Relaxed structures: Mo3WS4Se4

Sheets with different numbers of (0001) layers were taken from layered Mo3WS4Se4, stacked as in the bulk. Each sheet stands free in vacuum, and its atoms and in-plane lattice relaxed.

A sheet of Mo3WS4Se4 (R3m), 1 layer, relaxed in r2SCAN+D3(BJ) (VASP):
12
Lattice="6.4748 0 0 -3.2374 5.6074 0 0 0 16.2426" pbc="T T F"
S 1.619 0.938 6.51
S 4.856 0.935 6.51
S 0.003 3.736 6.51
S 3.234 3.736 6.51
Mo 3.243 0.003 8.035
Mo 6.47 0.003 8.035
W 1.619 2.804 8.026
Mo 4.856 2.798 8.035
Se 1.619 0.935 9.725
Se 4.856 0.935 9.73
Se 0.001 3.738 9.725
Se 3.237 3.738 9.725

A sheet of Mo3WS4Se4 (R3m), 1 layer, relaxed in PBE+D3(BJ) (GPAW):
12
Lattice="6.4344 0 0 -3.2172 5.5724 0 0 0 16.2426" pbc="T T F"
S 1.609 0.929 6.494
S 4.826 0.929 6.497
S 0.001 3.715 6.494
S 3.217 3.715 6.494
Mo 3.222 0.003 8.034
Mo 6.43 0.003 8.034
W 1.609 2.786 8.024
Mo 4.826 2.781 8.034
Se 1.609 0.927 9.742
Se 4.826 0.929 9.746
Se -0.001 3.716 9.742
Se 3.218 3.716 9.742

A sheet of Mo3WS4Se4 (R3m), 2 layers, relaxed in r2SCAN+D3(BJ) (VASP):
24
Lattice="6.4741 0 0 -3.2371 5.6067 0 0 0 22.3847" pbc="T T F"
S 1.619 0.938 6.41
S 4.856 0.934 6.41
S 0.003 3.736 6.41
S 3.234 3.736 6.41
Mo 3.242 0.003 7.935
Mo 6.469 0.003 7.935
W 1.619 2.803 7.926
Mo 4.856 2.797 7.935
Se 1.619 0.935 9.625
Se 4.856 0.934 9.629
Se 0.001 3.737 9.625
Se 3.236 3.737 9.625
S -1.619 2.807 12.753
S 1.619 2.803 12.753
S -3.234 5.605 12.753
S -0.003 5.605 12.753
Mo 0.005 1.872 14.277
Mo 3.232 1.872 14.277
W -1.619 4.672 14.268
Mo 1.619 4.666 14.277
Se 0.001 0 15.967
Se 3.236 0 15.967
Se -1.619 2.804 15.967
Se 1.619 2.803 15.972

A sheet of Mo3WS4Se4 (R3m), 2 layers, relaxed in PBE+D3(BJ) (GPAW):
24
Lattice="6.4332 0 0 -3.2166 5.5714 0 0 0 22.3847" pbc="T T F"
S 1.608 0.929 6.481
S 4.825 0.929 6.483
S 0.001 3.714 6.481
S 3.216 3.714 6.481
Mo 3.221 0.003 8.019
Mo 6.429 0.003 8.019
W 1.608 2.786 8.01
Mo 4.825 2.781 8.019
Se 1.608 0.927 9.726
Se 4.825 0.929 9.728
Se -0.001 3.715 9.726
Se 3.218 3.715 9.726
S 0.001 0 12.654
S 3.216 0 12.654
S -1.608 2.787 12.654
S 1.608 2.786 12.655
Mo 0.005 1.86 14.189
Mo 3.212 1.86 14.189
W -1.608 4.643 14.18
Mo 1.608 4.637 14.189
Se 3.218 0.001 15.898
Se 6.432 0.001 15.898
Se 1.608 2.786 15.901
Se 4.825 2.784 15.898
